Relaxed structures: VC

Biaxial strain was applied to VC in the (0001) plane. Positive strain is tensile. The atoms and the rest of the lattice relaxed, so that the only stress is the imposed one.

VC (P-6m2), spin-polarized, relaxed in WC (SIESTA):
{"group": "P-6m2", "cell": {"a": 2.818, "c": 2.663}, "sites": [["C", "1e", "2/3", "1/3", 0], ["V", "1b", 0, 0, 0.5]]}

VC (P-6m2), -2% biaxial strain in the (0001) plane, spin-polarized, relaxed in PBEsol (VASP):
{"group": "P-6m2", "cell": {"a": 2.75, "c": 2.68}, "sites": [["C", "1e", "2/3", "1/3", 0], ["V", "1b", 0, 0, 0.5]]}

VC (P-6m2), -2% biaxial strain in the (0001) plane, spin-polarized, relaxed in LDA (Quantum ESPRESSO):
{"group": "P-6m2", "cell": {"a": 2.725, "c": 2.659}, "sites": [["C", "1e", "2/3", "1/3", 0], ["V", "1b", 0, 0, 0.5]]}

VC (P-6m2), -2% biaxial strain in the (0001) plane, spin-polarized, relaxed in r2SCAN (VASP):
{"group": "P-6m2", "cell": {"a": 2.782, "c": 2.685}, "sites": [["C", "1e", "2/3", "1/3", 0], ["V", "1b", 0, 0, 0.5]]}

VC (P-6m2), -2% biaxial strain in the (0001) plane, spin-polarized, relaxed in WC (SIESTA):
{"group": "P-6m2", "cell": {"a": 2.762, "c": 2.688}, "sites": [["C", "1e", "2/3", "1/3", 0], ["V", "1b", 0, 0, 0.5]]}

VC (P-6m2), -1% biaxial strain in the (0001) plane, spin-polarized, relaxed in PBEsol (VASP):
{"group": "P-6m2", "cell": {"a": 2.778, "c": 2.667}, "sites": [["C", "1e", "2/3", "1/3", 0], ["V", "1b", 0, 0, 0.5]]}

VC (P-6m2), -1% biaxial strain in the (0001) plane, spin-polarized, relaxed in LDA (Quantum ESPRESSO):
{"group": "P-6m2", "cell": {"a": 2.753, "c": 2.646}, "sites": [["C", "1e", "2/3", "1/3", 0], ["V", "1b", 0, 0, 0.5]]}

VC (P-6m2), -1% biaxial strain in the (0001) plane, spin-polarized, relaxed in r2SCAN (VASP):
{"group": "P-6m2", "cell": {"a": 2.81, "c": 2.674}, "sites": [["C", "1e", "2/3", "1/3", 0], ["V", "1b", 0, 0, 0.5]]}

VC (P-6m2), -1% biaxial strain in the (0001) plane, spin-polarized, relaxed in WC (SIESTA):
{"group": "P-6m2", "cell": {"a": 2.79, "c": 2.676}, "sites": [["C", "1e", "2/3", "1/3", 0], ["V", "1b", 0, 0, 0.5]]}

VC (P-6m2), +1% biaxial strain in the (0001) plane, spin-polarized, relaxed in PBEsol (VASP):
{"group": "P-6m2", "cell": {"a": 2.834, "c": 2.641}, "sites": [["C", "1e", "2/3", "1/3", 0], ["V", "1b", 0, 0, 0.5]]}

VC (P-6m2), +1% biaxial strain in the (0001) plane, spin-polarized, relaxed in LDA (Quantum ESPRESSO):
{"group": "P-6m2", "cell": {"a": 2.808, "c": 2.619}, "sites": [["C", "1e", "2/3", "1/3", 0], ["V", "1b", 0, 0, 0.5]]}

VC (P-6m2), +1% biaxial strain in the (0001) plane, spin-polarized, relaxed in r2SCAN (VASP):
{"group": "P-6m2", "cell": {"a": 2.867, "c": 2.653}, "sites": [["C", "1e", "2/3", "1/3", 0], ["V", "1b", 0, 0, 0.5]]}

VC (P-6m2), +1% biaxial strain in the (0001) plane, spin-polarized, relaxed in WC (SIESTA):
{"group": "P-6m2", "cell": {"a": 2.846, "c": 2.651}, "sites": [["C", "1e", "2/3", "1/3", 0], ["V", "1b", 0, 0, 0.5]]}

VC (P-6m2), +2% biaxial strain in the (0001) plane, spin-polarized, relaxed in PBEsol (VASP):
{"group": "P-6m2", "cell": {"a": 2.862, "c": 2.628}, "sites": [["C", "1e", "2/3", "1/3", 0], ["V", "1b", 0, 0, 0.5]]}

VC (P-6m2), +2% biaxial strain in the (0001) plane, spin-polarized, relaxed in LDA (Quantum ESPRESSO):
{"group": "P-6m2", "cell": {"a": 2.836, "c": 2.606}, "sites": [["C", "1e", "2/3", "1/3", 0], ["V", "1b", 0, 0, 0.5]]}

VC (P-6m2), +2% biaxial strain in the (0001) plane, spin-polarized, relaxed in r2SCAN (VASP):
{"group": "P-6m2", "cell": {"a": 2.895, "c": 2.643}, "sites": [["C", "1e", "2/3", "1/3", 0], ["V", "1b", 0, 0, 0.5]]}

VC (P-6m2), +2% biaxial strain in the (0001) plane, spin-polarized, relaxed in WC (SIESTA):
{"group": "P-6m2", "cell": {"a": 2.875, "c": 2.638}, "sites": [["C", "1e", "2/3", "1/3", 0], ["V", "1b", 0, 0, 0.5]]}

VC (P-6m2), +2% biaxial strain in the (0001) plane, other dimensions held, spin-polarized, relaxed in PBEsol (VASP):
{"group": "P-6m2", "cell": {"a": 2.862, "c": 2.654}, "sites": [["C", "1e", "2/3", "1/3", 0], ["V", "1b", 0, 0, 0.5]]}

VC (P-6m2), +2% biaxial strain in the (0001) plane, other dimensions held, spin-polarized, relaxed in LDA (Quantum ESPRESSO) (doubtful):
{"group": "P-6m2", "cell": {"a": 2.836, "c": 2.632}, "sites": [["C", "1e", "2/3", "1/3", 0], ["V", "1b", 0, 0, 0.5]]}

VC (P-6m2), +2% biaxial strain in the (0001) plane, other dimensions held, spin-polarized, relaxed in r2SCAN (VASP):
{"group": "P-6m2", "cell": {"a": 2.895, "c": 2.663}, "sites": [["C", "1e", "2/3", "1/3", 0], ["V", "1b", 0, 0, 0.5]]}

VC (P-6m2), +2% biaxial strain in the (0001) plane, other dimensions held, spin-polarized, relaxed in WC (SIESTA):
{"group": "P-6m2", "cell": {"a": 2.875, "c": 2.663}, "sites": [["C", "1e", "2/3", "1/3", 0], ["V", "1b", 0, 0, 0.5]]}
